Relaxed structures: In5P3As2

In In5P3As2, every In atom was replaced by Al or Ga. Each began in the structure of In5P3As2, and the atoms and the lattice relaxed within its symmetry.

In5P3As2 (started in R3m), relaxed in PBE (SIESTA):
{"group": "Cm", "cell": {"a": 7.452, "b": 4.302, "c": 17.73, "beta": 98.06}, "sites": [["As", "2a", 0.1502, 0.5, 0.9507], ["As", "2a", 0.3495, 0.5, 0.5484], ["In", "2a", 0.0015, 0, 0.0046], ["In", "2a", 0.0993, 0.5, 0.7977], ["In", "2a", 0.2008, 0, 0.6023], ["In", "2a", 0.2985, 0.5, 0.3955], ["In", "2a", 0.3999, 0, 0.1999], ["P", "2a", 0.0508, 0, 0.1525], ["P", "2a", 0.2501, 0, 0.7503], ["P", "2a", 0.4493, 0, 0.3481]]}

Al5P3As2 (R3m), relaxed in PBE (SIESTA):
{"group": "R3m", "cell": {"a": 3.975, "c": 48.686}, "sites": [["Al", "3a", 0, 0, 0.2017], ["Al", "3a", 0, 0, 0.4009], ["Al", "3a", 0, 0, 0.6], ["Al", "3a", 0, 0, 0.7992], ["Al", "3a", 0, 0, 0.9984], ["As", "3a", 0, 0, 0.1506], ["As", "3a", 0, 0, 0.3498], ["P", "3a", 0, 0, 0.5508], ["P", "3a", 0, 0, 0.75], ["P", "3a", 0, 0, 0.9492]]}

Ga5P3As2 (R3m), relaxed in PBE (SIESTA):
{"group": "R3m", "cell": {"a": 3.989, "c": 48.832}, "sites": [["As", "3a", 0, 0, 0.6503], ["As", "3a", 0, 0, 0.8495], ["Ga", "3a", 0, 0, 0.0017], ["Ga", "3a", 0, 0, 0.2009], ["Ga", "3a", 0, 0, 0.4], ["Ga", "3a", 0, 0, 0.5992], ["Ga", "3a", 0, 0, 0.7984], ["P", "3a", 0, 0, 0.0508], ["P", "3a", 0, 0, 0.25], ["P", "3a", 0, 0, 0.4492]]}
